Crystal record: Ge2SbPTe5 (P3m1)

Ge2SbPTe5 was built from Ge2SbAsTe5 (P3m1; itself made from Ge2As2Te5 by substitution) by replacing As by P.

Method
Structure relaxed by rev-vdW-DF2 in the program VASP. Relaxed separately: LDA (GPAW).

Computing times, on virtual CPUs of a shared server
Method | k-points | One run
rev-vdW-DF2 (VASP) | 7×7×2 | not given
LDA (GPAW) | 7×7×2 | 2.8 min on 2 CPUs
rSCAN (GPAW) | 7×7×2 | 7.2 min on 2 CPUs
One run is the wall time to compute the 9-atom cell from scratch, at fixed geometry with those k-points, plus any analysis of its bands, orbitals and charges, which differs between methods.

The formation energy's elemental references include orthorhombic P.

Structure
The crystal is trigonal (P3m1). Its primitive cell in extended XYZ format, in Å:
9
Lattice="-2.0861 -3.6132 0 4.1721 0 0 0 0 16.7788" pbc="T T T"
Ge 2.086 -1.204 6.758
Ge 0 -2.409 10.297
P 0 0 13.729
Sb 0 0 2.947
Te 0 -2.409 5.003
Te 2.086 -1.204 1.157
Te 0 -2.409 15.139
Te 0 0 8.483
Te 2.086 -1.204 11.992

Ge has 6 Te at 2.94 to 3.02 Å; Sb has 6 Te at 3.00 to 3.17 Å.

Properties
Method | Formation energy (eV/atom) | Volume per atom (Å³)
rev-vdW-DF2 | −0.023 | 28.10
LDA | −0.031 | 26.20

It has no band gap in rev-vdW-DF2.